Relaxed structures: SrScPd2Al

In SrScPd2Al, every Sc atom was replaced by Ti or Hf. Each began in the structure of SrScPd2Al, and the atoms and the lattice relaxed within its symmetry.

SrScPd2Al (I-4m2), relaxed in rVV10 (VASP):
{"group": "I-4m2", "cell": {"a": 4.311, "c": 12.032}, "sites": [["Al", "2d", 0, 0.5, 0.75], ["Pd", "4e", 0, 0, 0.3826], ["Sc", "2c", 0, 0.5, 0.25], ["Sr", "2a", 0, 0, 0]]}

SrScPd2Al (I-4m2), relaxed in MS1 (VASP):
{"group": "I-4m2", "cell": {"a": 4.316, "c": 11.796}, "sites": [["Al", "2d", 0, 0.5, 0.75], ["Pd", "4e", 0, 0, 0.382], ["Sc", "2c", 0, 0.5, 0.25], ["Sr", "2a", 0, 0, 0]]}

SrScPd2Al (I-4m2), relaxed in LAK (VASP):
{"group": "I-4m2", "cell": {"a": 4.33, "c": 12.167}, "sites": [["Al", "2d", 0, 0.5, 0.75], ["Pd", "4e", 0, 0, 0.3815], ["Sc", "2c", 0, 0.5, 0.25], ["Sr", "2a", 0, 0, 0]]}

SrScPd2Al (I-4m2), relaxed in HSE06 (our DFT code):
{"group": "I-4m2", "cell": {"a": 4.284, "c": 11.956}, "sites": [["Al", "2d", 0, 0.5, 0.75], ["Pd", "4e", 0, 0, 0.3816], ["Sc", "2c", 0, 0.5, 0.25], ["Sr", "2a", 0, 0, 0]]}

SrScPd2Al (I-4m2), relaxed in LDA (SIESTA):
{"group": "I-4m2", "cell": {"a": 4.215, "c": 11.536}, "sites": [["Al", "2d", 0, 0.5, 0.75], ["Pd", "4e", 0, 0, 0.3838], ["Sc", "2c", 0, 0.5, 0.25], ["Sr", "2a", 0, 0, 0]]}

SrTiPd2Al (I-4m2), relaxed in PBEsol (our DFT code):
{"group": "I-4m2", "cell": {"a": 4.158, "c": 11.545}, "sites": [["Al", "2d", 0, 0.5, 0.75], ["Pd", "4e", 0, 0, 0.3811], ["Sr", "2a", 0, 0, 0], ["Ti", "2c", 0, 0.5, 0.25]]}

SrTiPd2Al (I-4m2), relaxed in rVV10 (VASP):
{"group": "I-4m2", "cell": {"a": 4.21, "c": 11.897}, "sites": [["Al", "2d", 0, 0.5, 0.75], ["Pd", "4e", 0, 0, 0.3809], ["Sr", "2a", 0, 0, 0], ["Ti", "2c", 0, 0.5, 0.25]]}

SrTiPd2Al (I-4m2), relaxed in MS1 (VASP):
{"group": "I-4m2", "cell": {"a": 4.209, "c": 11.64}, "sites": [["Al", "2d", 0, 0.5, 0.75], ["Pd", "4e", 0, 0, 0.3788], ["Sr", "2a", 0, 0, 0], ["Ti", "2c", 0, 0.5, 0.25]]}

SrTiPd2Al (I-4m2), relaxed in LAK (VASP):
{"group": "I-4m2", "cell": {"a": 4.216, "c": 12.063}, "sites": [["Al", "2d", 0, 0.5, 0.75], ["Pd", "4e", 0, 0, 0.3785], ["Sr", "2a", 0, 0, 0], ["Ti", "2c", 0, 0.5, 0.25]]}

SrTiPd2Al (I-4m2), relaxed in HSE06 (our DFT code):
{"group": "I-4m2", "cell": {"a": 4.175, "c": 11.787}, "sites": [["Al", "2d", 0, 0.5, 0.75], ["Pd", "4e", 0, 0, 0.3797], ["Sr", "2a", 0, 0, 0], ["Ti", "2c", 0, 0.5, 0.25]]}

SrTiPd2Al (I-4m2), relaxed in LDA (SIESTA):
{"group": "I-4m2", "cell": {"a": 4.123, "c": 11.381}, "sites": [["Al", "2d", 0, 0.5, 0.75], ["Pd", "4e", 0, 0, 0.3822], ["Sr", "2a", 0, 0, 0], ["Ti", "2c", 0, 0.5, 0.25]]}

SrHfPd2Al (I-4m2), relaxed in PBEsol (our DFT code) (doubtful: two programs disagree under PBEsol):
{"group": "I-4m2", "cell": {"a": 4.247, "c": 11.759}, "sites": [["Al", "2d", 0, 0.5, 0.75], ["Hf", "2c", 0, 0.5, 0.25], ["Pd", "4e", 0, 0, 0.3841], ["Sr", "2a", 0, 0, 0]]}

SrHfPd2Al (I-4m2), relaxed in rVV10 (VASP):
{"group": "I-4m2", "cell": {"a": 4.295, "c": 12.142}, "sites": [["Al", "2d", 0, 0.5, 0.75], ["Hf", "2c", 0, 0.5, 0.25], ["Pd", "4e", 0, 0, 0.3841], ["Sr", "2a", 0, 0, 0]]}

SrHfPd2Al (I-4m2), relaxed in MS1 (VASP):
{"group": "I-4m2", "cell": {"a": 4.286, "c": 11.822}, "sites": [["Al", "2d", 0, 0.5, 0.75], ["Hf", "2c", 0, 0.5, 0.25], ["Pd", "4e", 0, 0, 0.381], ["Sr", "2a", 0, 0, 0]]}

SrHfPd2Al (I-4m2), relaxed in LAK (VASP):
{"group": "I-4m2", "cell": {"a": 4.298, "c": 12.316}, "sites": [["Al", "2d", 0, 0.5, 0.75], ["Hf", "2c", 0, 0.5, 0.25], ["Pd", "4e", 0, 0, 0.3814], ["Sr", "2a", 0, 0, 0]]}

SrHfPd2Al (I-4m2), relaxed in HSE06 (our DFT code):
{"group": "I-4m2", "cell": {"a": 4.289, "c": 11.946}, "sites": [["Al", "2d", 0, 0.5, 0.75], ["Hf", "2c", 0, 0.5, 0.25], ["Pd", "4e", 0, 0, 0.3824], ["Sr", "2a", 0, 0, 0]]}

SrHfPd2Al (I-4m2), relaxed in LDA (SIESTA):
{"group": "I-4m2", "cell": {"a": 4.198, "c": 11.639}, "sites": [["Al", "2d", 0, 0.5, 0.75], ["Hf", "2c", 0, 0.5, 0.25], ["Pd", "4e", 0, 0, 0.3852], ["Sr", "2a", 0, 0, 0]]}

SrTiPd2Al (I-4m2), held on the lattice of SrScPd2Al, relaxed in r2SCAN (our DFT code):
{"group": "I-4m2", "cell": {"a": 4.293, "c": 11.807}, "sites": [["Al", "2d", 0, 0.5, 0.75], ["Pd", "4e", 0, 0, 0.376], ["Sr", "2a", 0, 0, 0], ["Ti", "2c", 0, 0.5, 0.25]]}

SrTiPd2Al (I-4m2), held on the lattice of SrScPd2Al, relaxed in PBEsol (our DFT code):
{"group": "I-4m2", "cell": {"a": 4.257, "c": 11.68}, "sites": [["Al", "2d", 0, 0.5, 0.75], ["Pd", "4e", 0, 0, 0.378], ["Sr", "2a", 0, 0, 0], ["Ti", "2c", 0, 0.5, 0.25]]}

SrTiPd2Al (I-4m2), held on the lattice of SrScPd2Al, relaxed in rVV10 (VASP):
{"group": "I-4m2", "cell": {"a": 4.311, "c": 12.032}, "sites": [["Al", "2d", 0, 0.5, 0.75], ["Pd", "4e", 0, 0, 0.3775], ["Sr", "2a", 0, 0, 0], ["Ti", "2c", 0, 0.5, 0.25]]}

SrTiPd2Al (I-4m2), held on the lattice of SrScPd2Al, relaxed in MS1 (VASP):
{"group": "I-4m2", "cell": {"a": 4.316, "c": 11.796}, "sites": [["Al", "2d", 0, 0.5, 0.75], ["Pd", "4e", 0, 0, 0.3744], ["Sr", "2a", 0, 0, 0], ["Ti", "2c", 0, 0.5, 0.25]]}

SrTiPd2Al (I-4m2), held on the lattice of SrScPd2Al, relaxed in LAK (VASP):
{"group": "I-4m2", "cell": {"a": 4.33, "c": 12.166}, "sites": [["Al", "2d", 0, 0.5, 0.75], ["Pd", "4e", 0, 0, 0.3739], ["Sr", "2a", 0, 0, 0], ["Ti", "2c", 0, 0.5, 0.25]]}

SrTiPd2Al (I-4m2), held on the lattice of SrScPd2Al, relaxed in HSE06 (our DFT code):
{"group": "I-4m2", "cell": {"a": 4.284, "c": 11.956}, "sites": [["Al", "2d", 0, 0.5, 0.75], ["Pd", "4e", 0, 0, 0.3739], ["Sr", "2a", 0, 0, 0], ["Ti", "2c", 0, 0.5, 0.25]]}

SrTiPd2Al (I-4m2), held on the lattice of SrScPd2Al, relaxed in LDA (SIESTA):
{"group": "I-4m2", "cell": {"a": 4.215, "c": 11.538}, "sites": [["Al", "2d", 0, 0.5, 0.75], ["Pd", "4e", 0, 0, 0.3797], ["Sr", "2a", 0, 0, 0], ["Ti", "2c", 0, 0.5, 0.25]]}
